Relaxed structures: Sn5BiSb4

In Sn5BiSb4, one Sn atom in 15 (next to 1 Bi and 5 Sb) was replaced by Si, As or In. All runs used one cell of 30 atoms, in which the atoms and the lattice relaxed.

Sn5BiSb4 (Fmmm), relaxed in r2SCAN:
{"group": "Fmmm", "cell": {"a": 6.149, "b": 6.191, "c": 30.907}, "sites": [["Bi", "4b", 0, 0, 0.5], ["Sb", "8i", 0, 0, 0.1004], ["Sb", "8i", 0, 0, 0.2993], ["Sn", "4a", 0, 0, 0], ["Sn", "8i", 0, 0, 0.1995], ["Sn", "8i", 0, 0, 0.3975]]}

Sn5BiSb4 (Fmmm), relaxed in PBEsol:
{"group": "Fmmm", "cell": {"a": 6.093, "b": 6.136, "c": 30.698}, "sites": [["Bi", "4b", 0, 0, 0.5], ["Sb", "8i", 0, 0, 0.1001], ["Sb", "8i", 0, 0, 0.2991], ["Sn", "4a", 0, 0, 0], ["Sn", "8i", 0, 0, 0.1993], ["Sn", "8i", 0, 0, 0.3975]]}

Si substituting for Sn (next to 1 Bi and 5 Sb) in Sn5BiSb4 (Fmmm), 1 in 15, relaxed in r2SCAN (doubtful: the cell, or its vacuum, may be too small for this result):
30
Lattice="4.3606 4.3606 0.0087 8.7074 -4.3467 0.0044 -2.1958 -2.1958 -15.3542" pbc="T T T"
Sb 2.16 -2.186 -12.272
Sb 6.523 -2.188 -12.268
Sn -0.013 -0.014 -12.313
Sn 4.348 -4.357 -12.2
Sn 4.351 0 -12.196
Sb 2.176 2.175 -12.244
Sn 2.169 -2.177 -9.226
Sn 6.531 -2.179 -9.221
Sb -0.005 -0.006 -9.218
Sb 4.342 -0.003 -9.167
Sb 8.705 -0.006 -9.162
Sn 2.156 2.155 -9.203
Sb 2.169 -2.192 -6.148
Sb 6.516 -2.178 -6.143
Sn -0.06 -0.061 -6.141
Sn 4.345 0.004 -6.095
Sn 8.713 -0.003 -6.09
Sb 2.182 2.181 -5.966
Si 1.993 1.992 -3.212
Sn 6.49 -2.199 -3.134
Sb 8.898 -0.131 -3.069
Sb 0.136 0.135 -3.099
Sb 4.217 0.19 -3.073
Sn 6.509 2.142 -3.13
Bi 2.206 2.205 -0.191
Bi 6.531 -2.162 0.005
Sn 0.007 0.006 -0.026
Sn 4.356 0.022 -0.018
Sn 8.73 0.008 -0.014
Bi 6.547 2.183 0.009

Si substituting for Sn (next to 1 Bi and 5 Sb) in Sn5BiSb4 (Fmmm), 1 in 15, relaxed in PBEsol (doubtful: the cell, or its vacuum, may be too small for this result):
30
Lattice="4.3098 4.3098 0.007 8.6263 -4.3165 0.0035 -2.1672 -2.1672 -15.2547" pbc="T T T"
Sn -2.154 -2.155 -15.242
Sn -0.007 -0.008 -12.253
Sb 2.147 -2.163 -12.198
Sb 6.464 -2.17 -12.195
Sb 2.153 2.152 -12.163
Sn 4.309 -4.321 -12.123
Sn 4.307 -0.009 -12.12
Sn 2.149 -2.162 -9.167
Sn 6.465 -2.168 -9.164
Sb -0.004 -0.005 -9.182
Sb 4.302 -0.009 -9.104
Sb 8.618 -0.016 -9.101
Sn 2.141 2.14 -9.104
Sb 2.145 -2.175 -6.117
Sb 6.453 -2.172 -6.114
Sn -0.034 -0.035 -6.104
Sn 4.305 -0.006 -6.053
Sn 8.622 -0.012 -6.05
Sb 2.152 2.151 -5.947
Si 1.988 1.987 -3.184
Sn 6.426 -2.142 -3.115
Sb 0.111 0.11 -3.073
Sn 6.485 2.108 -3.112
Sb 8.805 -0.148 -3.044
Sb 4.169 0.178 -3.048
Bi 2.18 2.179 -0.243
Bi 6.459 -2.161 0.001
Sn 4.303 0.002 -0.005
Sn 8.63 -0.015 -0.002
Bi 6.466 2.141 0.005

As substituting for Sn (next to 1 Bi and 5 Sb) in Sn5BiSb4 (Fmmm), 1 in 15, relaxed in r2SCAN (doubtful: the cell, or its vacuum, may be too small for this result):
30
Lattice="4.3262 4.3643 0.0199 8.7106 -4.4223 -0.018 -2.1654 -2.2505 -15.4536" pbc="T T T"
Bi 4.335 -4.424 -15.441
Bi 8.715 -4.405 -15.412
Bi 4.3 -0.051 -15.433
Sn 8.695 -4.459 -12.367
Sn 4.351 -4.431 -12.269
Sb 6.519 -2.255 -12.321
Sb 10.866 -2.27 -12.266
Sb 2.155 -2.242 -12.332
Sn 4.328 -0.06 -12.283
Sn 6.518 -2.252 -9.28
Sn 10.85 -2.292 -9.316
Sn 2.162 -2.24 -9.286
Sb 8.685 -4.452 -9.209
Sb 4.311 -0.056 -9.226
Sb 8.675 -0.068 -9.199
Sb 2.142 -2.234 -6.179
Sb 6.513 -2.247 -6.165
Sn -0.043 -0.141 -6.197
Sn 4.364 -0.117 -6.172
Sn 8.716 -0.115 -6.112
Sb 10.848 -2.284 -6.031
As 2.139 1.919 -3.271
Sn 6.628 -2.3 -3.155
Sn 6.495 2.027 -3.152
Sb 8.831 -4.246 -3.111
Sb 4.146 0.098 -3.111
Sb 8.648 0.056 -3.07
Sn 8.714 -4.355 -0.096
Sn 4.299 0.022 -0.024
Sn 8.679 -0.006 -0.013

As substituting for Sn (next to 1 Bi and 5 Sb) in Sn5BiSb4 (Fmmm), 1 in 15, relaxed in PBEsol (doubtful: the cell, or its vacuum, may be too small for this result):
30
Lattice="4.2991 4.3237 0.0097 8.6201 -4.3458 -0.0034 -2.157 -2.189 -15.3046" pbc="T T T"
Sn 6.469 -6.483 -15.304
Bi 4.286 -4.339 -15.288
Sn 6.442 -2.179 -15.298
Bi 4.259 -0.021 -15.293
Sn 8.603 -4.357 -12.242
Sb 2.131 -2.184 -12.226
Sb 6.45 -2.186 -12.22
Sb 10.761 -2.186 -12.171
Sn 4.288 -0.022 -12.158
Sn 4.297 -4.342 -12.144
Sb 8.602 -4.346 -9.158
Sn 2.133 -2.179 -9.192
Sn 6.445 -2.177 -9.186
Sn 10.742 -2.198 -9.166
Sb 4.274 -0.019 -9.138
Sb 8.594 -0.021 -9.116
Sb 2.127 -2.188 -6.132
Sb 6.452 -2.194 -6.122
Sn -0.049 -0.061 -6.111
Sn 4.295 -0.039 -6.089
Sn 8.608 -0.036 -6.057
Sb 10.757 -2.2 -6.007
As 2.075 1.963 -3.181
Sb 8.723 -4.2 -3.058
Sn 6.49 -2.214 -3.116
Sb 4.143 0.104 -3.062
Sn 6.451 2.042 -3.12
Sb 8.634 0.008 -3.04
Bi 10.786 -2.119 -0.066
Sn 4.267 0.009 0.003

In substituting for Sn (next to 1 Bi and 5 Sb) in Sn5BiSb4 (Fmmm), 1 in 15, relaxed in r2SCAN:
30
Lattice="4.3457 4.3457 0 8.7379 -4.3921 0 -2.1729 -2.1729 -15.4458" pbc="T T T"
Sn 2.173 2.173 -15.436
Sn 4.377 -4.377 -12.28
Sb 2.19 -2.19 -12.346
Sb 6.548 -2.202 -12.346
Sn 0 0 -12.303
Sn 4.361 -0.015 -12.28
Sb 2.173 2.173 -12.347
Sn 2.188 -2.188 -9.285
Sn 6.55 -2.204 -9.285
Sb 0 0 -9.25
Sn 2.173 2.173 -9.265
Sb 4.363 -0.017 -9.246
Sb 8.72 -0.029 -9.246
Sb 2.183 -2.183 -6.191
Sb 6.555 -2.209 -6.191
Sn 0 0 -6.158
Sn 4.356 -0.01 -6.153
Sn 8.728 -0.036 -6.153
Sb 2.173 2.173 -6.208
Sn 6.541 -2.195 -3.164
Sn 6.542 2.149 -3.164
In 2.173 2.173 -3.173
Sb 0 0 -3.097
Sb 4.366 -0.021 -3.096
Sb 8.717 -0.026 -3.096
Bi 6.554 -2.209 -0.007
Sn 4.358 -0.012 -0.004
Sn 8.725 -0.034 -0.004
Bi 2.173 2.173 -0.014
Bi 6.529 2.162 -0.007

In substituting for Sn (next to 1 Bi and 5 Sb) in Sn5BiSb4 (Fmmm), 1 in 15, relaxed in PBEsol:
30
Lattice="4.3084 4.3084 0 8.6634 -4.355 0 -2.1542 -2.1542 -15.3264" pbc="T T T"
Sn 2.154 2.154 -15.322
Sb 2.171 -2.171 -12.257
Sb 6.492 -2.184 -12.257
Sb 2.154 2.154 -12.257
Sn 4.34 -4.34 -12.186
Sn 0 0 -12.212
Sn 4.323 -0.015 -12.186
Sn 2.169 -2.169 -9.217
Sn 6.494 -2.186 -9.217
Sb 0 0 -9.174
Sb 4.326 -0.017 -9.165
Sb 8.646 -0.029 -9.165
Sn 2.154 2.154 -9.202
Sb 2.166 -2.166 -6.151
Sb 6.498 -2.189 -6.151
Sb 2.154 2.154 -6.162
Sn 0 0 -6.107
Sn 4.319 -0.01 -6.099
Sn 8.653 -0.036 -6.099
In 2.154 2.154 -3.154
Sn 6.487 -2.178 -3.14
Sb 0 0 -3.066
Sb 4.325 -0.017 -3.064
Sb 8.647 -0.03 -3.064
Sn 6.485 2.132 -3.14
Bi 6.498 -2.189 -0.005
Sn 4.321 -0.013 -0.001
Sn 8.651 -0.034 -0.001
Bi 6.474 2.143 -0.005
Bi 2.154 2.154 -0.021
